Relaxed structures: AuGa

Films of AuGa with (100) faces were cut to different thicknesses. Each has the bulk's composition, and bare surfaces. The in-plane lattice was held at the bulk's, and all atoms relaxed.

The (100) surface of AuGa (Pnma), 6.1 Å film, relaxed in r2SCAN (VASP):
8
Lattice="3.6649 0 0 0 6.3614 0 0 0 18.1646" pbc="T T F"
Ga 2.749 5.906 6.601
Au 0.916 4.291 7.503
Au 2.749 2.022 7.558
Ga 0.916 0.504 8.612
Ga 2.749 3.685 9.553
Au 0.916 5.203 10.606
Au 2.749 1.11 10.662
Ga 0.916 2.725 11.563

The (100) surface of AuGa (Pnma), 6.1 Å film, relaxed in PBEsol (Quantum ESPRESSO):
8
Lattice="3.6286 0 0 0 6.3144 0 0 0 18.1646" pbc="T T F"
Ga 2.721 5.858 6.63
Au 2.721 2.022 7.546
Au 0.907 4.24 7.536
Ga 0.907 0.508 8.611
Ga 2.721 3.666 9.553
Au 2.721 1.083 10.628
Au 0.907 5.179 10.619
Ga 0.907 2.701 11.535

The (100) surface of AuGa (Pnma), 9.1 Å film, relaxed in r2SCAN (VASP):
12
Lattice="3.6649 0 0 0 6.3614 0 0 0 21.1912" pbc="T T F"
Ga 2.749 5.785 6.615
Au 2.749 1.955 7.51
Au 0.916 4.208 7.495
Ga 0.916 0.525 8.563
Ga 2.749 3.628 9.514
Au 0.916 5.186 10.533
Au 2.749 1.175 10.659
Ga 0.916 2.733 11.678
Ga 2.749 5.836 12.628
Au 2.749 2.153 13.696
Au 0.916 4.407 13.682
Ga 0.916 0.576 14.576

The (100) surface of AuGa (Pnma), 9.1 Å film, relaxed in PBEsol (Quantum ESPRESSO):
12
Lattice="3.6286 0 0 0 6.3144 0 0 0 21.1912" pbc="T T F"
Ga 2.721 5.773 6.652
Au 2.721 1.981 7.497
Au 0.907 4.187 7.553
Ga 0.907 0.545 8.585
Ga 2.721 3.614 9.531
Au 2.721 1.149 10.613
Au 0.907 5.165 10.579
Ga 0.907 2.7 11.661
Ga 2.721 5.77 12.606
Au 2.721 2.127 13.639
Au 0.907 4.333 13.694
Ga 0.907 0.541 14.539

The (100) surface of AuGa (Pnma), 12.1 Å film, relaxed in r2SCAN (VASP):
16
Lattice="3.6649 0 0 0 6.3614 0 0 0 24.2178" pbc="T T F"
Ga 2.749 5.853 6.508
Au 0.916 4.256 7.421
Au 2.749 1.969 7.527
Ga 0.916 0.489 8.568
Ga 2.749 3.717 9.443
Au 2.749 1.209 10.559
Au 0.916 5.21 10.636
Ga 0.916 2.742 11.611
Ga 2.749 5.922 12.607
Au 2.749 2.03 13.582
Au 0.916 4.39 13.659
Ga 0.916 0.536 14.775
Ga 2.749 3.669 15.65
Au 0.916 5.15 16.691
Au 2.749 1.075 16.797
Ga 0.916 2.673 17.71

The (100) surface of AuGa (Pnma), 12.1 Å film, relaxed in PBEsol (Quantum ESPRESSO):
16
Lattice="3.6286 0 0 0 6.3144 0 0 0 24.2178" pbc="T T F"
Ga 2.721 5.816 6.542
Au 2.721 1.976 7.547
Au 0.907 4.208 7.476
Ga 0.907 0.473 8.583
Ga 2.721 3.706 9.473
Au 2.721 1.176 10.538
Au 0.907 5.189 10.688
Ga 0.907 2.714 11.599
Ga 2.721 5.871 12.619
Au 2.721 2.032 13.53
Au 0.907 4.333 13.679
Ga 0.907 0.549 14.745
Ga 2.721 3.63 15.634
Au 2.721 1.051 16.742
Au 0.907 5.133 16.671
Ga 0.907 2.659 17.676
